Computed properties of Sc4AsP2Se (P4/mmm)

Sc4AsP2Se was derived from Sc4As3Se (Pm-3m) by replacing 66.7% of the As by P in an ordered pattern.

How was it computed?
We optimised the atoms and lattice with plane-wave r2SCAN in our DFT code, keeping the symmetry. For comparison we relaxed it with the hybrid HSE06 (our DFT code) and PBEsol (our DFT code).

Computing times, on virtual CPUs of a shared Intel Xeon server
Method | k-points | One run
r2SCAN (our DFT code) | 7×7×7 | 87 s on 1 CPU
r2SCAN (VASP) | 7×7×7 | not given
PBEsol (our DFT code) | 7×7×7 | 44 s on 1 CPU
MS1 (VASP) | 7×7×7 | not given
HSEsol (our DFT code) | 6×6×6 | 86 s on 4 CPUs
HSE06 (our DFT code) | 6×6×6 | 86 s on 4 CPUs
One run is the wall time to compute the 8-atom cell from scratch, at fixed geometry with those k-points, plus any analysis of its bands, orbitals and charges, which differs between methods.

The formation energy's elemental references include orthorhombic P. HSE06 tends to make a metal's bands too wide and its moments too large, so a GGA is often nearer to measurement. The density of states is a broadened average over interpolated bands, and can be 20% or more from the value at the Fermi level itself.

Where are the atoms?
The crystal is tetragonal (P4/mmm). Its primitive cell in POSCAR format:
Sc4AsP2Se
1.0
5.3866 0 0
0 5.3866 0
0 0 5.3847
Sc P As Se
4 2 1 1
Direct
0 0 0
0 0.5 0.5
0.5 0 0.5
0.5 0.5 0
0.5 0 0
0 0.5 0
0 0 0.5
0.5 0.5 0.5

What does the calculation predict?
Formation energy (eV/atom): r2SCAN gives −1.763, HSE06 gives −1.739, PBEsol gives −1.596
Volume per atom (Å³): r2SCAN gives 19.53, HSE06 gives 19.38, PBEsol gives 18.84
Bulk modulus (GPa): r2SCAN gives 98, HSE06 gives 100, PBEsol gives 100
Density of states within 0.4 eV of E_F (states/eV per atom): r2SCAN gives 0.24, HSE06 gives 0.18, PBEsol gives 0.24
Shear modulus (GPa): r2SCAN gives 68, HSE06 gives 69, PBEsol gives 65
Debye temperature from elasticity (K): r2SCAN gives 491, HSE06 gives 495, PBEsol gives 479

It has no band gap in r2SCAN, and the states at the Fermi level are mainly Sc d. It has none in HSEsol or HSE06 either.

What is known of its stability?
At 0 K, PBEsol finds no imaginary vibration at the zone centre. Its r2SCAN energy of mixing from Sc4As3Se and Sc4P3Se in the Pm-3m structure is +6 meV/atom.